Relaxed structures from a DFT study of Mo on Si's site in HfSiO4 (I41/amd)

They can include metastable forms and reference structures, such as a clean host or a free molecule. Learned potentials proposed many of the starting structures, and made any amorphous part.

A periodic cell (Hf16MoO64Si15, net moment 2 μB), relaxed in HSE06:
96
Lattice="6.5812 -6.5812 5.9708 6.5812 6.5812 5.9708 -6.5812 -6.5812 5.9708" pbc="T T T"
O -1.208 -1.609 2.648
O 1.209 -1.608 2.65
Si 0 -1.636 3.728
Hf 3.33 1.643 3.787
O 3.291 -2.854 4.151
O 3.309 -0.432 4.155
O 0.001 -2.86 4.794
O 0 -0.438 4.825
Hf -0.002 -4.936 5.223
Si 3.293 -1.644 5.226
O -4.5 -4.937 5.627
O 4.498 -4.938 5.624
O -2.077 -4.937 5.656
O 2.078 -4.938 5.654
O 2.097 1.645 5.737
O 4.524 1.645 5.662
O 2.083 -1.646 6.301
O 4.506 -1.629 6.297
Si -3.301 -4.937 6.722
Si 3.301 -4.937 6.721
Hf -0.001 -1.659 6.7
Hf 6.583 -1.605 6.66
Hf 6.584 4.896 6.663
Si 3.325 1.644 6.762
O 6.58 -6.231 6.904
O 6.58 -3.641 6.904
O 0.001 -6.144 7.118
O 0.001 -3.73 7.118
O 6.581 0.439 7.143
O 6.581 2.851 7.144
O -3.327 -6.146 7.8
O 3.328 -6.144 7.801
O -3.329 -3.729 7.802
O 3.328 -3.729 7.801
O 3.338 0.428 7.827
O 3.338 2.861 7.827
Hf -3.299 -8.221 8.209
Hf 3.298 -8.22 8.215
Si 0 -4.937 8.198
Mo 6.582 -4.935 8.21
Hf 3.298 -1.653 8.212
Si 6.582 1.645 8.223
O -1.218 -8.18 8.594
O 1.218 -8.179 8.593
O -1.218 -1.694 8.594
O 1.217 -1.694 8.593
O 5.373 -1.683 8.619
O 7.789 -1.683 8.62
O -1.206 -4.936 9.278
O 1.206 -4.936 9.277
O 5.374 1.644 9.301
O 7.788 1.644 9.303
O 5.287 -4.938 9.516
O 7.877 -4.941 9.517
Si 0 -8.193 9.657
Si 0 -1.68 9.658
Si 6.581 -1.656 9.699
Hf 3.304 1.646 9.722
Hf 9.859 1.646 9.715
Hf 3.252 -4.938 9.763
O 3.291 -9.436 10.121
O 3.274 -7.012 10.126
O 3.274 -2.861 10.124
O 9.889 -2.86 10.124
O 3.291 -0.437 10.121
O 9.872 -0.439 10.12
O -0.001 -9.421 10.682
O 0 -0.452 10.683
O -0.001 -6.994 10.757
O 0 -2.879 10.758
O 6.583 -2.856 10.794
O 6.582 -0.434 10.766
Hf 0.001 -11.517 11.102
Si 3.289 -8.225 11.196
Hf 0.002 -4.937 11.197
Si 3.289 -1.648 11.195
Si 9.874 -1.648 11.196
Hf 6.58 -4.939 11.29
O 2.058 -4.936 11.634
O 4.485 -4.937 11.71
O 2.075 -8.21 12.265
O 4.499 -8.229 12.27
O 2.076 -1.663 12.266
O 11.086 -1.663 12.267
O 4.499 -1.646 12.269
O 8.665 -1.646 12.271
Si 3.257 -4.937 12.734
Hf 6.58 -1.634 12.674
O 6.582 -6.162 13.128
O 6.582 -3.712 13.127
O 3.243 -6.155 13.797
O 3.243 -3.719 13.797
Hf 3.283 -8.234 14.176
Si 6.581 -4.936 14.181
O 5.356 -4.937 15.236
O 7.807 -4.937 15.235

A periodic cell (Hf16MoO64Si15, charge -1, net moment 3 μB), relaxed in HSE06:
96
Lattice="6.5812 -6.5812 5.9708 6.5812 6.5812 5.9708 -6.5812 -6.5812 5.9708" pbc="T T T"
O -1.207 -1.59 2.645
O 1.208 -1.591 2.648
Si 0 -1.621 3.726
Hf 3.282 1.643 3.804
O 3.287 -2.849 4.149
O 3.309 -0.432 4.159
O -0.001 -2.863 4.779
O -0.001 -0.459 4.857
Hf -0.001 -4.937 5.224
Si 3.293 -1.644 5.226
O -4.479 -4.936 5.594
O 4.477 -4.939 5.592
O -2.074 -4.936 5.671
O 2.075 -4.939 5.67
O 4.529 1.644 5.664
O 2.107 1.646 5.799
O 2.088 -1.65 6.302
O 4.506 -1.628 6.292
Hf 6.582 -1.654 6.644
Hf 6.584 4.944 6.645
Si -3.316 -4.937 6.724
Si 3.316 -4.937 6.724
Hf 0 -1.664 6.692
O 6.583 -6.214 6.792
O 6.578 -3.659 6.792
Si 3.35 1.645 6.783
O 0 -6.14 7.113
O 0.001 -3.734 7.113
O 6.582 0.431 7.147
O 6.58 2.859 7.147
O -3.345 -6.145 7.803
O 3.346 -6.143 7.804
O -3.347 -3.73 7.805
O 3.345 -3.729 7.803
O 3.369 0.423 7.842
O 3.371 2.867 7.841
Hf -3.306 -8.214 8.209
Hf 3.306 -8.213 8.213
Si 0 -4.937 8.203
Mo 6.582 -4.936 8.21
Hf 3.305 -1.661 8.211
Si 6.582 1.645 8.218
O -1.223 -8.149 8.579
O 1.223 -8.147 8.579
O -1.223 -1.726 8.579
O 1.222 -1.725 8.579
O 5.373 -1.701 8.617
O 7.788 -1.702 8.617
O -1.214 -4.936 9.274
O 1.214 -4.937 9.273
O 5.377 1.644 9.307
O 7.785 1.645 9.308
Si 0 -8.168 9.636
O 5.304 -4.936 9.628
O 7.859 -4.94 9.629
Si 0 -1.706 9.637
Si 6.581 -1.672 9.696
Hf 3.309 1.645 9.73
Hf 9.854 1.646 9.725
Hf 3.3 -4.937 9.779
O 3.296 -9.43 10.118
O 3.274 -7.012 10.13
O 3.273 -2.861 10.129
O 9.889 -2.861 10.129
O 3.295 -0.443 10.119
O 9.868 -0.444 10.118
O 0.001 -9.412 10.621
O -0.001 -0.462 10.621
O -0.001 -6.99 10.756
O 0 -2.884 10.756
O 6.583 -2.834 10.828
O 6.583 -0.43 10.751
Hf 0.001 -11.518 11.097
Si 3.289 -8.225 11.196
Hf 0.001 -4.937 11.197
Si 3.288 -1.649 11.195
Si 9.875 -1.649 11.196
Hf 6.58 -4.938 11.294
O 2.053 -4.936 11.635
O 4.476 -4.937 11.771
O 2.075 -8.211 12.261
O 4.494 -8.232 12.273
O 2.076 -1.664 12.262
O 11.087 -1.663 12.262
O 4.494 -1.642 12.272
O 8.67 -1.641 12.274
Hf 6.58 -1.629 12.664
Si 3.231 -4.937 12.755
O 6.582 -6.174 13.144
O 6.582 -3.7 13.143
O 3.211 -6.16 13.812
O 3.212 -3.714 13.812
Hf 3.275 -8.242 14.178
Si 6.581 -4.937 14.181
O 5.344 -4.937 15.219
O 7.819 -4.936 15.219

A periodic cell (Hf16MoO64Si15, charge -2, net moment 4 μB), relaxed in HSE06:
96
Lattice="6.5812 -6.5812 5.9708 6.5812 6.5812 5.9708 -6.5812 -6.5812 5.9708" pbc="T T T"
O -1.212 -1.622 2.645
O 1.212 -1.574 2.669
Si -0.013 -1.632 3.73
O 1.408 1.31 3.778
Hf 3.362 1.643 3.836
O 3.268 -2.857 4.152
O 3.386 -0.445 4.163
O -0.009 -2.88 4.78
O -0.085 -0.492 4.876
Hf -0.052 -4.947 5.236
Si 3.286 -1.646 5.226
O 4.419 -4.951 5.555
O -4.518 -4.924 5.557
O -2.14 -4.935 5.675
O 2.031 -4.942 5.67
O 4.539 1.65 5.683
O 2.091 1.769 5.864
O 2.061 -1.629 6.28
O 4.479 -1.608 6.307
Hf 6.553 -1.671 6.639
Si 3.284 -4.933 6.711
Hf -0.017 -1.664 6.703
Hf 6.565 4.985 6.658
Si -3.411 -4.937 6.762
O 6.337 -3.621 6.816
Si 3.352 1.676 6.803
O 6.424 -6.201 6.851
O -0.011 -6.15 7.118
O -0.016 -3.736 7.12
O 6.581 0.437 7.144
O 6.586 2.87 7.156
O -3.22 -6.174 7.805
O 3.337 -6.145 7.782
O -3.23 -3.705 7.82
O 3.318 -3.711 7.771
O 3.349 0.433 7.839
O 3.414 2.885 7.872
Hf -3.293 -8.208 8.216
Hf 3.308 -8.205 8.214
Si 0.032 -4.944 8.209
Mo 7.058 -4.886 8.151
Hf 3.297 -1.649 8.207
Si 6.569 1.648 8.216
O -1.212 -8.176 8.574
O 1.227 -8.156 8.58
O -1.224 -1.695 8.599
O 1.215 -1.708 8.581
O 5.352 -1.654 8.633
O 7.778 -1.729 8.603
O -1.163 -4.944 9.302
O 1.252 -4.935 9.264
O 5.368 1.63 9.316
O 7.774 1.638 9.303
O 5.368 -4.908 9.491
Si 0.005 -8.17 9.638
Hf 3.418 -4.929 9.725
Si 0.004 -1.687 9.653
Si 6.573 -1.677 9.689
Hf 9.831 1.642 9.712
Hf 3.285 1.652 9.736
O 3.288 -9.419 10.126
O 3.285 -7.007 10.125
O 3.268 -2.856 10.12
O 9.871 -2.862 10.128
O 3.275 -0.441 10.119
O 9.84 -0.448 10.111
O 0.007 -9.412 10.627
O 0.011 -0.447 10.649
O 0.001 -6.989 10.752
O 0.005 -2.872 10.762
O 6.617 -2.859 10.795
O 6.58 -0.447 10.757
Hf -0.066 -11.502 11.14
Si 3.281 -8.216 11.199
Hf 6.572 -4.964 11.24
Hf 0.04 -4.93 11.198
Si 3.28 -1.648 11.194
Si 9.859 -1.65 11.195
O 2.066 -4.931 11.631
O 4.485 -4.946 11.718
O 2.066 -8.229 12.264
O 4.481 -8.222 12.284
O 4.501 -1.669 12.253
O 11.076 -1.673 12.252
O 2.076 -1.633 12.275
O 8.661 -1.641 12.276
Si 3.249 -4.935 12.729
Hf 6.58 -1.649 12.663
O 6.566 -6.171 13.131
O 6.533 -3.7 13.129
O 3.227 -6.156 13.791
O 3.235 -3.715 13.793
Hf 3.278 -8.241 14.181
Si 6.569 -4.933 14.173
O 5.332 -4.944 15.22
O 7.803 -4.92 15.206

A periodic cell (Hf16MoO64Si15, charge -3, net moment 3 μB), relaxed in HSE06:
96
Lattice="6.5812 -6.5812 5.9708 6.5812 6.5812 5.9708 -6.5812 -6.5812 5.9708" pbc="T T T"
O -1.232 -1.617 2.7
O 1.217 -1.614 2.697
Si -0.006 -1.671 3.754
Hf 3.233 1.626 3.8
O 3.328 -2.862 4.17
O 3.317 -0.443 4.19
O -0.005 -2.916 4.803
O -0.004 -0.514 4.879
Hf -0.004 -5.064 5.215
Si 3.321 -1.659 5.256
O -4.482 -4.957 5.599
O 4.476 -4.943 5.605
O -2.083 -4.951 5.68
O 2.074 -4.95 5.679
O 4.514 1.655 5.67
O 2.094 1.647 5.76
O 2.09 -1.677 6.309
O 4.51 -1.635 6.35
O 6.609 -3.479 6.48
Si -3.327 -4.944 6.732
Si 3.316 -4.943 6.733
Hf -0.004 -1.7 6.709
Hf 6.573 5.09 6.73
Si 3.325 1.654 6.773
Hf 6.576 -1.552 6.938
O 6.572 -6.117 6.972
O -0.002 -6.155 7.104
O -0.005 -3.756 7.147
O 6.578 0.546 7.111
O 6.575 2.937 7.179
O -3.338 -6.151 7.809
O 3.323 -6.154 7.806
O -3.374 -3.728 7.81
O 3.36 -3.73 7.814
O 3.327 0.432 7.824
O 3.323 2.864 7.848
Hf -3.293 -8.213 8.227
Hf 3.278 -8.215 8.226
Si -0.006 -4.973 8.215
Mo 6.573 -4.282 8.214
Hf 3.301 -1.632 8.229
Si 6.575 1.72 8.227
O -1.239 -8.08 8.567
O 1.223 -8.096 8.573
O -1.222 -1.719 8.606
O 1.211 -1.721 8.607
O 5.274 -1.308 8.721
O 7.875 -1.32 8.72
O -1.223 -4.995 9.283
O 1.21 -4.997 9.286
O 5.365 1.648 9.312
O 7.787 1.648 9.311
O 5.309 -5.043 9.54
O 7.839 -5.034 9.538
Si -0.012 -8.266 9.629
Si 6.571 -1.917 9.598
Si -0.006 -1.745 9.675
Hf 3.28 1.626 9.728
Hf 9.872 1.627 9.731
Hf 3.337 -4.957 9.769
O -0.031 -9.737 10.147
O 3.237 -9.446 10.146
O 3.295 -2.861 10.134
O 9.859 -2.861 10.133
O 3.252 -7.027 10.157
O 3.213 -0.437 10.156
O 9.935 -0.435 10.159
O -0.007 -2.951 10.74
O -0.003 -0.531 10.719
O -0.006 -7.159 10.825
O 6.575 -0.55 10.788
O 6.57 -2.898 10.936
Hf -0.005 -11.585 11.099
Si 3.251 -8.238 11.227
Hf -0.007 -4.972 11.189
Hf 6.574 -4.999 11.245
Si 3.263 -1.654 11.213
Si 9.885 -1.654 11.213
O 2.055 -4.925 11.64
O 4.474 -4.94 11.732
O 4.484 -8.256 12.278
O 2.066 -8.199 12.323
O 2.061 -1.675 12.293
O 4.466 -1.654 12.287
O 8.682 -1.659 12.287
O 11.088 -1.675 12.292
Si 3.243 -4.928 12.744
Hf 6.575 -1.651 12.657
O 6.578 -6.204 13.103
O 6.57 -3.741 13.188
O 3.239 -6.147 13.798
O 3.248 -3.717 13.817
Hf 3.269 -8.212 14.202
Si 6.574 -4.993 14.196
O 5.315 -5.158 15.199
O 7.833 -5.143 15.201

A periodic cell (Hf16MoO64Si15, charge -4, net moment 2 μB), relaxed in HSE06:
96
Lattice="6.5812 -6.5812 5.9708 6.5812 6.5812 5.9708 -6.5812 -6.5812 5.9708" pbc="T T T"
O 1.245 -1.63 2.626
O -1.159 -1.381 2.637
Si 0.163 -0.615 3.362
Hf 3.16 1.598 3.821
O 3.287 -2.902 4.159
O 3.249 -0.492 4.16
O -0.17 -2.974 5.007
O -0.026 -0.497 4.971
Si 3.246 -1.7 5.233
Hf -0.029 -4.87 5.271
O -2.091 -5.235 5.553
O 4.449 -4.962 5.627
O 2.06 -4.979 5.67
O -4.469 -4.881 5.682
O 4.476 1.611 5.722
O 2.047 1.651 5.678
O 2.055 -1.702 6.318
O 4.459 -1.638 6.303
Hf -0.09 -1.785 6.64
Si 3.276 -4.961 6.737
Si -3.198 -4.915 6.716
Hf 6.545 -1.699 6.698
Hf 6.571 4.962 6.668
Si 3.253 1.636 6.765
O 6.501 -6.191 6.942
O 6.434 -3.649 6.968
O 6.549 0.449 7.147
O -0.035 -6.213 7.197
O 6.547 2.874 7.155
O 0.096 -3.808 7.26
O -2.583 -3.585 7.346
O 3.258 -6.173 7.803
O -3.267 -6.123 7.815
O 3.276 -3.753 7.812
O 3.224 0.412 7.819
O 3.273 2.853 7.831
Hf -3.312 -8.24 8.207
Hf 3.37 -8.222 8.248
Hf 3.239 -1.682 8.206
Si 6.551 1.662 8.227
Si -0.03 -5.02 8.292
Mo 7.017 -4.949 8.479
O 8.626 -3.912 8.501
O -1.221 -8.212 8.619
O 1.23 -8.22 8.623
O -1.255 -1.687 8.616
O 1.204 -1.728 8.634
O 7.734 -1.535 8.62
O 5.311 -1.665 8.659
O 5.315 1.619 9.253
O 7.75 1.655 9.318
O -1.248 -5.016 9.365
O 1.185 -5.022 9.36
O 5.268 -4.99 9.469
Si 0.004 -8.218 9.677
Si -0.035 -1.692 9.661
Si 6.549 -1.657 9.709
Hf 3.281 1.61 9.744
Hf 9.829 1.58 9.729
Hf 3.303 -4.965 9.762
O 3.382 -9.45 10.147
O 3.197 -7.042 10.123
O 3.263 -2.895 10.142
O 3.225 -0.486 10.097
O 9.999 -2.893 10.179
O 9.849 -0.465 10.172
O -0.021 -9.446 10.696
O -0.011 -0.467 10.704
O -0.014 -7.037 10.791
O -0.03 -2.89 10.768
O 6.591 -2.883 10.781
O 6.565 -0.476 10.81
Si 3.295 -8.231 11.215
Hf -0.045 -4.958 11.233
Si 3.284 -1.673 11.191
Si 9.883 -1.675 11.219
Hf -0.032 -11.51 11.259
Hf 6.482 -4.991 11.28
O 2.015 -4.966 11.675
O 4.417 -4.971 11.726
O 2.053 -8.34 12.258
O 4.45 -7.96 12.283
O 2.082 -1.662 12.262
O 4.493 -1.689 12.267
O 8.667 -1.7 12.285
O 11.076 -1.682 12.307
Hf 6.592 -1.661 12.678
Si 3.202 -5.001 12.772
O 6.598 -6.183 13.181
O 6.562 -3.726 13.168
O 3.178 -6.203 13.845
O 3.231 -3.752 13.804
Hf 3.227 -8.461 14.159
Si 6.566 -4.966 14.226
O 5.33 -4.956 15.271
O 7.785 -4.933 15.297

A periodic cell (Hf16MoO64Si15, charge -2, net moment 2 μB), relaxed in HSE06:
96
Lattice="6.5812 -6.5812 5.9708 6.5812 6.5812 5.9708 -6.5812 -6.5812 5.9708" pbc="T T T"
O -1.209 -1.622 2.623
O 1.208 -1.593 2.691
Si -0.034 -1.64 3.74
Hf 3.167 1.664 3.699
O 1.286 1.016 3.895
O 3.408 -0.443 4.123
O 3.28 -2.856 4.155
O 0.002 -2.905 4.77
O -0.237 -0.545 4.917
Hf 0.006 -4.96 5.215
Si 3.291 -1.623 5.209
O -2.069 -4.974 5.62
O -4.486 -4.874 5.636
O 4.467 -4.941 5.586
O 2.073 -4.945 5.668
O 4.524 1.672 5.674
O 2.067 1.878 5.842
O 2.055 -1.6 6.258
O 4.478 -1.615 6.306
Hf 6.561 -1.677 6.649
Si -3.273 -4.908 6.709
Si 3.315 -4.923 6.721
Hf -0.032 -1.683 6.706
Hf 6.575 4.958 6.657
Si 3.336 1.708 6.765
O 6.582 -6.199 6.858
O 6.464 -3.648 6.871
O 0.001 -6.157 7.112
O -0.01 -3.749 7.111
O 6.576 0.431 7.132
O 6.595 2.868 7.152
O -3.128 -3.68 7.742
O -3.326 -6.14 7.764
O 3.368 -6.13 7.798
O 3.322 -3.701 7.78
O 3.311 0.458 7.813
O 3.408 2.892 7.876
Hf -3.3 -8.21 8.219
Hf 3.308 -8.2 8.212
Si 0.005 -4.952 8.211
Hf 3.293 -1.628 8.193
Si 6.581 1.639 8.202
Mo 6.964 -4.952 8.285
O -1.215 -8.177 8.567
O 1.226 -8.174 8.591
O -1.22 -1.683 8.6
O 1.219 -1.711 8.581
O 5.35 -1.668 8.637
O 7.778 -1.684 8.597
O -1.205 -4.959 9.282
O 1.239 -4.938 9.258
O 5.378 1.618 9.292
O 7.788 1.626 9.294
O 5.395 -4.851 9.525
Si -0.005 -8.178 9.641
Hf 3.384 -4.916 9.735
Si 0.006 -1.682 9.654
Si 6.579 -1.689 9.688
Hf 9.857 1.647 9.715
Hf 3.302 1.663 9.71
O 3.308 -9.418 10.135
O 3.287 -7.001 10.119
O 3.27 -2.843 10.116
O 9.837 -2.844 10.089
O 3.26 -0.425 10.116
O 9.857 -0.434 10.115
O -0.016 -9.414 10.647
O -0.004 -6.997 10.748
O 0.017 -0.445 10.657
O 0.003 -2.87 10.758
O 6.637 -2.869 10.8
O 6.589 -0.457 10.755
Hf -0.025 -11.497 11.164
Si 3.282 -8.204 11.199
Hf -0.024 -4.94 11.176
Si 9.86 -1.652 11.181
Si 3.279 -1.637 11.19
Hf 6.553 -4.99 11.295
O 2.041 -4.922 11.62
O 4.453 -4.955 11.714
O 11.082 -1.668 12.238
O 4.5 -1.64 12.249
O 2.059 -8.209 12.253
O 4.464 -8.218 12.302
O 2.08 -1.655 12.275
O 8.672 -1.625 12.28
Si 3.218 -4.93 12.726
Hf 6.587 -1.653 12.665
O 6.591 -6.173 13.158
O 6.522 -3.7 13.158
O 3.222 -6.146 13.795
O 3.235 -3.709 13.793
Hf 3.273 -8.23 14.171
Si 6.578 -4.932 14.199
O 5.343 -4.951 15.24
O 7.811 -4.908 15.243

A periodic cell (Hf16MoO64Si15, charge -3, net moment 1 μB), relaxed in HSE06:
96
Lattice="6.5812 -6.5812 5.9708 6.5812 6.5812 5.9708 -6.5812 -6.5812 5.9708" pbc="T T T"
O 1.197 -1.696 2.637
O -1.236 -1.607 2.675
O 1.715 0.894 2.866
Si 0.001 -1.616 3.729
Hf 3.303 1.667 3.737
O 3.289 -2.839 4.163
O 3.414 -0.428 4.156
O -0.005 -2.814 4.813
O 0.046 -0.4 4.813
Hf -0.008 -5.013 5.245
Si 3.316 -1.626 5.221
O 4.469 -4.894 5.632
O -2.076 -4.793 5.582
O 2.044 1.656 5.591
O -4.466 -5.008 5.661
O 2.076 -4.89 5.668
O 4.477 1.661 5.69
O 2.107 -1.625 6.295
O 4.515 -1.626 6.303
Si -3.225 -4.945 6.71
Si 3.289 -4.924 6.738
Hf 0.023 -1.628 6.685
Hf 6.593 -1.626 6.655
Si 3.222 1.652 6.71
Hf 6.569 5.006 6.685
O 6.424 -6.207 6.931
O 6.648 -3.659 6.919
O 6.565 0.436 7.145
O 6.554 2.855 7.143
O 0.006 -6.073 7.247
O -0.013 -3.663 7.165
O -2.869 -6.18 7.665
O 3.252 -6.147 7.789
O -3.282 -3.721 7.779
O 3.31 -3.724 7.822
O 3.251 0.434 7.783
O 3.224 2.861 7.791
Hf 3.274 -8.21 8.194
Hf -3.292 -8.15 8.206
Hf 3.361 -1.65 8.217
Si 6.561 1.644 8.224
Si -0.012 -4.845 8.26
Mo 6.746 -4.818 8.472
O -1.222 -8.2 8.611
O 1.229 -8.147 8.618
O 5.41 -1.83 8.583
O -1.212 -1.672 8.605
O 1.245 -1.681 8.604
O 7.829 -1.672 8.604
O 1.195 -4.86 9.329
O 5.328 1.66 9.254
O 7.772 1.657 9.3
O -1.208 -4.837 9.351
Si 6.687 -2.608 9.359
O 5.199 -5.131 9.512
Si -0.002 -8.181 9.658
Si 0.017 -1.665 9.657
Hf 3.287 1.657 9.709
Hf 9.842 1.674 9.741
Hf 3.24 -4.931 9.778
O 3.272 -9.421 10.105
O 3.234 -7.002 10.132
O 3.265 -2.848 10.138
O 9.85 -2.834 10.109
O 3.355 -0.431 10.109
O 9.888 -0.412 10.134
O 0.007 -9.401 10.701
O 0.012 -0.433 10.671
O -0.01 -6.97 10.753
O 0.006 -2.843 10.776
O 6.475 -2.774 10.962
O 6.541 -0.329 10.951
Hf -0.01 -11.536 11.224
Si 3.295 -8.216 11.185
Hf -0.046 -4.9 11.236
Si 3.301 -1.63 11.201
Si 9.855 -1.63 11.193
Hf 6.45 -4.862 11.283
O 2.01 -4.925 11.669
O 4.409 -4.897 11.738
O 2.094 -8.204 12.259
O 4.505 -8.183 12.256
O 4.465 -1.728 12.302
O 11.068 -1.679 12.261
O 2.071 -1.569 12.255
O 8.663 -1.636 12.276
Hf 6.553 -1.509 12.616
Si 3.195 -4.902 12.769
O 6.579 -6.152 13.163
O 6.592 -3.691 13.175
O 3.222 -6.133 13.81
O 3.202 -3.689 13.825
Hf 3.276 -8.214 14.176
Si 6.57 -4.914 14.216
O 5.334 -4.925 15.263
O 7.792 -4.936 15.283

A periodic cell (Hf16MoO64Si15, charge +2), relaxed in DD-RSH-CAM:
96
Lattice="6.5812 -6.5812 5.9708 6.5812 6.5812 5.9708 -6.5812 -6.5812 5.9708" pbc="T T T"
O -1.199 -1.633 2.646
O 1.2 -1.631 2.647
Si 0 -1.638 3.729
Hf 3.418 1.644 3.765
O 3.299 -2.851 4.153
O 3.303 -0.433 4.153
O 0.001 -2.833 4.813
O 0 -0.388 4.765
Hf -0.001 -4.937 5.224
Si 3.294 -1.643 5.225
O -2.105 -4.937 5.637
O 2.105 -4.937 5.636
O -4.55 -4.937 5.687
O 4.549 -4.936 5.685
O 2.095 1.645 5.664
O 4.514 1.645 5.656
O 2.085 -1.637 6.297
O 4.504 -1.635 6.297
Si -3.299 -4.937 6.721
Si 3.299 -4.937 6.72
Hf -0.001 -1.668 6.715
Hf 6.583 -1.518 6.684
Si 3.3 1.644 6.735
Hf 6.583 4.808 6.685
O 6.578 -6.236 7.085
O 0 -6.138 7.12
O 0 -3.736 7.12
O 6.582 -3.635 7.091
O 6.581 0.463 7.138
O 6.582 2.827 7.139
O -3.301 -6.137 7.803
O 3.304 -6.136 7.803
O -3.304 -3.737 7.804
O 3.304 -3.738 7.804
O 3.308 0.441 7.806
O 3.308 2.848 7.806
Hf -3.288 -8.231 8.21
Hf 3.288 -8.231 8.213
Si 0 -4.937 8.186
Mo 6.581 -4.938 8.21
Hf 3.288 -1.643 8.211
Si 6.582 1.645 8.235
O -1.203 -8.211 8.615
O 1.204 -8.21 8.614
O -1.203 -1.665 8.614
O 1.204 -1.665 8.614
O 5.382 -1.658 8.617
O 7.781 -1.657 8.618
O -1.181 -4.936 9.282
O 1.182 -4.937 9.281
O 5.281 -4.937 9.334
O 7.883 -4.942 9.33
O 5.38 1.644 9.3
O 7.782 1.644 9.301
Si 0 -8.218 9.685
Hf 3.164 -4.937 9.738
Si 0 -1.657 9.685
Si 6.581 -1.654 9.7
Hf 3.313 1.645 9.706
Hf 9.85 1.645 9.702
O 3.282 -9.433 10.124
O 3.28 -7.013 10.124
O 3.28 -2.86 10.124
O 9.882 -2.859 10.123
O 3.282 -0.44 10.123
O 9.882 -0.441 10.124
O 6.583 -2.907 10.733
O 0 -9.423 10.756
O 0 -7.004 10.764
O 0 -2.87 10.764
O 0 -0.451 10.754
O 6.581 -0.461 10.785
Hf 0.001 -11.519 11.042
Si 3.288 -8.224 11.195
Hf 0.001 -4.937 11.197
Si 3.288 -1.649 11.195
Si 9.875 -1.649 11.196
Hf 6.58 -4.938 11.35
O 2.067 -4.937 11.627
O 4.486 -4.937 11.637
O 2.077 -8.217 12.267
O 4.497 -8.219 12.267
O 2.078 -1.656 12.267
O 4.496 -1.655 12.267
O 8.667 -1.654 12.269
O 11.085 -1.658 12.268
Si 3.281 -4.937 12.707
Hf 6.581 -1.625 12.687
O 6.582 -6.143 13.119
O 6.582 -3.731 13.118
O 3.273 -6.141 13.777
O 3.272 -3.733 13.777
Hf 3.293 -8.224 14.178
Si 6.581 -4.937 14.181
O 5.375 -4.937 15.244
O 7.788 -4.937 15.244

A periodic cell (Hf16MoO64Si15, charge +1, net moment 1 μB), relaxed in DD-RSH-CAM:
96
Lattice="6.5812 -6.5812 5.9708 6.5812 6.5812 5.9708 -6.5812 -6.5812 5.9708" pbc="T T T"
O 1.192 -1.611 2.639
O -1.207 -1.633 2.66
Si 0.001 -1.639 3.731
Hf 3.37 1.651 3.776
O 3.287 -2.842 4.144
O 3.297 -0.43 4.159
O 0.005 -2.845 4.803
O 0.029 -0.424 4.803
Hf 0.002 -4.938 5.226
Si 3.295 -1.643 5.224
O -4.513 -4.966 5.647
O -2.091 -4.942 5.646
O 2.091 -4.931 5.648
O 4.514 -4.907 5.649
O 2.099 1.639 5.698
O 4.514 1.645 5.66
O 2.096 -1.65 6.304
O 4.507 -1.639 6.29
Si -3.298 -4.938 6.718
Si 3.298 -4.937 6.719
Hf 0.007 -1.663 6.708
Hf 6.585 -1.568 6.676
Si 3.31 1.642 6.748
Hf 6.574 4.857 6.674
O 6.47 -6.223 6.993
O 6.694 -3.651 6.992
O -0.001 -6.138 7.123
O 0 -3.736 7.123
O 6.582 0.452 7.14
O 6.582 2.837 7.14
O -3.327 -6.129 7.81
O 3.304 -6.144 7.79
O -3.304 -3.73 7.789
O 3.327 -3.743 7.81
O 3.323 0.434 7.813
O 3.315 2.847 7.817
Hf -3.296 -8.221 8.212
Hf 3.29 -8.228 8.206
Si 0.001 -4.937 8.194
Mo 6.581 -4.936 8.211
Hf 3.297 -1.653 8.208
Si 6.581 1.644 8.226
O -1.209 -8.196 8.607
O 1.202 -8.204 8.605
O -1.201 -1.67 8.604
O 1.211 -1.678 8.609
O 5.388 -1.682 8.611
O 7.788 -1.66 8.63
O -1.193 -4.937 9.279
O 1.193 -4.937 9.281
O 5.381 1.644 9.298
O 7.782 1.646 9.297
O 5.294 -5.05 9.429
O 7.869 -4.824 9.428
Si -0.003 -8.208 9.674
Hf 3.213 -4.941 9.741
Si 0.002 -1.665 9.674
Si 6.581 -1.654 9.701
Hf 3.307 1.639 9.712
Hf 9.856 1.648 9.718
O 3.281 -9.435 10.128
O 3.269 -7.022 10.122
O 3.284 -2.861 10.13
O 9.894 -2.853 10.123
O 3.295 -0.452 10.116
O 9.882 -0.437 10.128
O -0.004 -9.419 10.724
O 0.006 -0.454 10.723
O 0.002 -7.004 10.762
O 0 -2.869 10.761
O 6.551 -2.869 10.773
O 6.575 -0.447 10.773
Hf -0.002 -11.518 11.079
Si 3.289 -8.226 11.196
Hf -0.002 -4.936 11.194
Si 3.287 -1.65 11.197
Si 9.874 -1.648 11.195
Hf 6.583 -4.936 11.309
O 2.068 -4.938 11.629
O 4.482 -4.932 11.667
O 2.086 -8.205 12.271
O 4.498 -8.217 12.264
O 2.075 -1.653 12.263
O 8.663 -1.656 12.262
O 11.078 -1.668 12.269
O 4.486 -1.642 12.277
Si 3.271 -4.934 12.717
Hf 6.579 -1.629 12.676
O 6.582 -6.145 13.118
O 6.579 -3.728 13.119
O 3.266 -6.138 13.787
O 3.258 -3.728 13.784
Hf 3.292 -8.227 14.186
Si 6.582 -4.937 14.181
O 5.372 -4.935 15.242
O 7.79 -4.938 15.243
